Computed properties of MoGePt (I4mm)

MoGePt was built from WGeSi (I4mm; itself made from WSi2 by substitution) by replacing W by Mo, then replacing Si by Pt.

Method
We optimised the atoms and lattice with plane-wave PBEsol in GPAW, keeping the symmetry. We then ran LAK (VASP) on the result. For comparison we relaxed it with the machine-learned potential MACE-MPA-0 and optB86b-vdW (VASP).

Computing times, on virtual CPUs of a shared server
Method | k-points | One run
PBEsol (GPAW) | 11×11×11 | 2.4 min on 2 CPUs
optB86b-vdW (VASP) | 11×11×11 | not given
LAK (VASP) | 11×11×11 | not given
MACE-MPA-0 | n/a | under 1 s on 1 CPU
One run is the wall time to compute the 3-atom cell from scratch, at fixed geometry with those k-points, plus any analysis of its bands, orbitals and charges, which differs between methods.

The cell's proportions changed by 67% as it relaxed. A machine-learned potential finds that this structure, once disturbed, distorts and gains at least 112 meV per atom. The density of states is a broadened average over interpolated bands, and can be 20% or more from the value at the Fermi level itself. The orbitals' densities at the program's own Fermi level add up to more than the PBEsol density of states. Two such values in three are over 10% too low, and some by half. The Fermi velocity is from interpolated bands, which at times puts it 10 to 20% too low.

Structure
The crystal is tetragonal (I4mm). Its primitive cell in POSCAR format:
MoGePt
1.0
-2.8052 0 0
0 -2.8052 0
-1.4026 -1.4026 5.7827
Pt Ge Mo
1 1 1
Direct
0.3387 0.3387 0.3226
0.6638 0.6638 0.6725
0.9976 0.9976 0.0049

Properties
Method | Formation energy (eV/atom) | Volume per atom (Å³) | Density of states at E_F (states/eV per atom) | Mean Fermi velocity (10⁵ m/s)
PBEsol | −0.126 | 15.17 | 0.21 | 4.5
MACE-MPA-0 | −0.088 | 15.20 | n/a | n/a
LAK | n/a | n/a | 0.19 | 4.9
optB86b-vdW | −0.082 | 15.53 | 0.21 | 4.4

It has no band gap in PBEsol, and the states at the Fermi level are mainly Mo d and Pt d.

Stability
At 0 K, MACE-MPA-0 finds it unstable against strain.